BaAu2Ni (R-3m)

BaAu2Ni was derived from BaIr2Ni (R-3m) by replacing Ir by Au.

Method
r2SCAN: meta-GGA DFT (our DFT code), gave the structure
HSE06: hybrid DFT (our DFT code), relaxed for itself

Computing times, on virtual CPUs of a shared AMD EPYC server
Method | k-points | One run
r2SCAN (our DFT code) | 11×11×11 | 65 s on 1 CPU
MS-B86bl (VASP) | 11×11×11 | not given
r2SCAN+rVV10+SOC (our DFT code) | 11×11×11 | 66 s on 2 CPUs
HSE06 (our DFT code) | 9×9×9 | 36 s on 8 CPUs
HSE12s+SOC (our DFT code) | 9×9×9 | 3.3 min on 16 CPUs
One run is the wall time to compute the 4-atom cell from scratch, at fixed geometry with those k-points, plus any analysis of its bands, orbitals and charges, which differs between methods.

The properties listed below are for a state with no moment on Ni. The plasma energy is the unscreened one, from the bands' slopes on the Fermi surface, which was sampled on a fine grid of its own, and not on the k-mesh. It is not the plasmon's energy, which is shifted by transitions between bands. Among metals that have been measured, Drude fits to optical data mostly come within 10% of such values for simple and noble metals. They are up to about 40% lower for transition metals and their compounds, and lower still for strongly correlated ones. The mean over directions is a root mean square, and can be far from the value in any one direction: here the values in the basal plane and along c differ by a factor of up to 2.6. Spin-orbit coupling can matter with Au: in tests on metals with 5d elements, it lowered the plasma energy by 5% typically and 17% at most. The resistivity is only the part that phonons cause in a perfect, ordered crystal, by the Boltzmann equation with harmonic phonons and no thermal expansion. In tests, half of 74 compounds measured 1.1 to 2 times r2SCAN's value, or 1.2 to 2.1 times PBEsol's, in part from their defects. A quarter measured more, carbides often several times as much, and a few about a third less than was computed. Spin-orbit coupling is left out, and can matter with Au: in tests with Ta, W, Re, Ir and Pt, leaving it out put the resistivity 4 to 36% low. The mean over directions is the inverse of the mean conductivity, and is near a polycrystal's value. HSE06 tends to make a metal's bands too wide and its moments too large, so a GGA is often nearer to measurement.

Structure
{"space_group": "R-3m (No. 166, hexagonal axes)", "abc_angstrom": [4.473, 4.473, 16.674], "angles": [90, 90, 120], "sites": [["Ni", "3b", 0, 0, 0.5], ["Ba", "3a", 0, 0, 0], ["Au", "6c", 0, 0, 0.1977]]}

Stability
At 0 K, r2SCAN finds no imaginary vibration in a supercell of 256 atoms.

Properties
Property | Method and value
Formation energy (eV/atom) | r2SCAN gives −0.382, HSE06 gives −0.313
Volume per atom (Å³) | r2SCAN gives 24.08, HSE06 gives 24.36
Resistivity from phonons at 300 K (mean over directions), in μΩ cm | r2SCAN gives 17.4
Drude plasma energy (mean over directions), in eV | r2SCAN gives 4.44

It has no band gap in r2SCAN. It has none in HSE06 or HSE12s+SOC either.